Relaxed structures: V3AlC2

In V3AlC2, every Al atom was replaced by Zn, In or Sn. Each began in the structure of V3AlC2, and the atoms and the lattice relaxed within its symmetry.

V3AlC2 (P63/mmc), relaxed in optB86b-vdW (VASP):
{"group": "P6_3/mmc", "cell": {"a": 2.908, "c": 17.862}, "sites": [["Al", "2b", 0, 0, 0.25], ["C", "4f", "1/3", "2/3", 0.569], ["V", "2a", 0, 0, 0], ["V", "4f", "1/3", "2/3", 0.1297]]}

V3AlC2 (P63/mmc), relaxed in MS0 (VASP):
{"group": "P6_3/mmc", "cell": {"a": 2.913, "c": 17.788}, "sites": [["Al", "2b", 0, 0, 0.25], ["C", "4f", "1/3", "2/3", 0.5691], ["V", "2a", 0, 0, 0], ["V", "4f", "1/3", "2/3", 0.13]]}

V3ZnC2 (P63/mmc), relaxed in PBEsol (our DFT code):
{"group": "P6_3/mmc", "cell": {"a": 2.912, "c": 17.476}, "sites": [["C", "4f", "1/3", "2/3", 0.5703], ["V", "2a", 0, 0, 0], ["V", "4f", "1/3", "2/3", 0.1281], ["Zn", "2b", 0, 0, 0.25]]}

V3ZnC2 (P63/mmc), relaxed in optB86b-vdW (VASP):
{"group": "P6_3/mmc", "cell": {"a": 2.937, "c": 17.56}, "sites": [["C", "4f", "1/3", "2/3", 0.5705], ["V", "2a", 0, 0, 0], ["V", "4f", "1/3", "2/3", 0.1283], ["Zn", "2b", 0, 0, 0.25]]}

V3ZnC2 (P63/mmc), relaxed in r2SCAN+rVV10 (our DFT code):
{"group": "P6_3/mmc", "cell": {"a": 2.924, "c": 17.528}, "sites": [["C", "4f", "1/3", "2/3", 0.5707], ["V", "2a", 0, 0, 0], ["V", "4f", "1/3", "2/3", 0.1283], ["Zn", "2b", 0, 0, 0.25]]}

V3ZnC2 (P63/mmc), relaxed in HSE06 (our DFT code):
{"group": "P6_3/mmc", "cell": {"a": 2.912, "c": 17.56}, "sites": [["C", "4f", "1/3", "2/3", 0.5703], ["V", "2a", 0, 0, 0], ["V", "4f", "1/3", "2/3", 0.1267], ["Zn", "2b", 0, 0, 0.25]]}

V3InC2 (P63/mmc), relaxed in optB86b-vdW (VASP):
{"group": "P6_3/mmc", "cell": {"a": 2.979, "c": 18.353}, "sites": [["C", "4f", "1/3", "2/3", 0.5669], ["In", "2b", 0, 0, 0.25], ["V", "2a", 0, 0, 0], ["V", "4f", "1/3", "2/3", 0.1223]]}

V3InC2 (P63/mmc), relaxed in r2SCAN+rVV10 (our DFT code):
{"group": "P6_3/mmc", "cell": {"a": 2.969, "c": 18.337}, "sites": [["C", "4f", "1/3", "2/3", 0.567], ["In", "2b", 0, 0, 0.25], ["V", "2a", 0, 0, 0], ["V", "4f", "1/3", "2/3", 0.1221]]}

V3InC2 (P63/mmc), relaxed in HSE06 (our DFT code):
{"group": "P6_3/mmc", "cell": {"a": 2.949, "c": 18.332}, "sites": [["C", "4f", "1/3", "2/3", 0.5668], ["In", "2b", 0, 0, 0.25], ["V", "2a", 0, 0, 0], ["V", "4f", "1/3", "2/3", 0.1216]]}

V3SnC2 (P63/mmc), relaxed in PBEsol (our DFT code):
{"group": "P6_3/mmc", "cell": {"a": 3.001, "c": 17.833}, "sites": [["C", "4f", "1/3", "2/3", 0.5677], ["Sn", "2b", 0, 0, 0.25], ["V", "2a", 0, 0, 0], ["V", "4f", "1/3", "2/3", 0.1232]]}

V3SnC2 (P63/mmc), relaxed in optB86b-vdW (VASP):
{"group": "P6_3/mmc", "cell": {"a": 3.025, "c": 17.932}, "sites": [["C", "4f", "1/3", "2/3", 0.5678], ["Sn", "2b", 0, 0, 0.25], ["V", "2a", 0, 0, 0], ["V", "4f", "1/3", "2/3", 0.1233]]}

V3SnC2 (P63/mmc), relaxed in MS0 (VASP):
{"group": "P6_3/mmc", "cell": {"a": 3.011, "c": 17.913}, "sites": [["C", "4f", "1/3", "2/3", 0.5679], ["Sn", "2b", 0, 0, 0.25], ["V", "2a", 0, 0, 0], ["V", "4f", "1/3", "2/3", 0.1248]]}

V3SnC2 (P63/mmc), relaxed in r2SCAN+rVV10 (our DFT code):
{"group": "P6_3/mmc", "cell": {"a": 3.013, "c": 17.913}, "sites": [["C", "4f", "1/3", "2/3", 0.5681], ["Sn", "2b", 0, 0, 0.25], ["V", "2a", 0, 0, 0], ["V", "4f", "1/3", "2/3", 0.1233]]}

V3SnC2 (P63/mmc), relaxed in HSE06 (our DFT code):
{"group": "P6_3/mmc", "cell": {"a": 2.99, "c": 17.892}, "sites": [["C", "4f", "1/3", "2/3", 0.5679], ["Sn", "2b", 0, 0, 0.25], ["V", "2a", 0, 0, 0], ["V", "4f", "1/3", "2/3", 0.1231]]}

V3SnC2 (P63/mmc), held on the lattice of V3AlC2, relaxed in r2SCAN (our DFT code):
{"group": "P6_3/mmc", "cell": {"a": 2.903, "c": 17.871}, "sites": [["C", "4f", "1/3", "2/3", 0.5677], ["Sn", "2b", 0, 0, 0.25], ["V", "2a", 0, 0, 0], ["V", "4f", "1/3", "2/3", 0.1261]]}

V3SnC2 (P63/mmc), held on the lattice of V3AlC2, relaxed in PBEsol (our DFT code):
{"group": "P6_3/mmc", "cell": {"a": 2.886, "c": 17.788}, "sites": [["C", "4f", "1/3", "2/3", 0.5675], ["Sn", "2b", 0, 0, 0.25], ["V", "2a", 0, 0, 0], ["V", "4f", "1/3", "2/3", 0.1262]]}

V3SnC2 (P63/mmc), held on the lattice of V3AlC2, relaxed in optB86b-vdW (VASP):
{"group": "P6_3/mmc", "cell": {"a": 2.908, "c": 17.862}, "sites": [["C", "4f", "1/3", "2/3", 0.5676], ["Sn", "2b", 0, 0, 0.25], ["V", "2a", 0, 0, 0], ["V", "4f", "1/3", "2/3", 0.1265]]}

V3SnC2 (P63/mmc), held on the lattice of V3AlC2, relaxed in r2SCAN+rVV10 (our DFT code):
{"group": "P6_3/mmc", "cell": {"a": 2.897, "c": 17.842}, "sites": [["C", "4f", "1/3", "2/3", 0.5678], ["Sn", "2b", 0, 0, 0.25], ["V", "2a", 0, 0, 0], ["V", "4f", "1/3", "2/3", 0.1263]]}

V3SnC2 (P63/mmc), held on the lattice of V3AlC2, relaxed in HSE06 (our DFT code):
{"group": "P6_3/mmc", "cell": {"a": 2.884, "c": 17.712}, "sites": [["C", "4f", "1/3", "2/3", 0.5676], ["Sn", "2b", 0, 0, 0.25], ["V", "2a", 0, 0, 0], ["V", "4f", "1/3", "2/3", 0.1261]]}
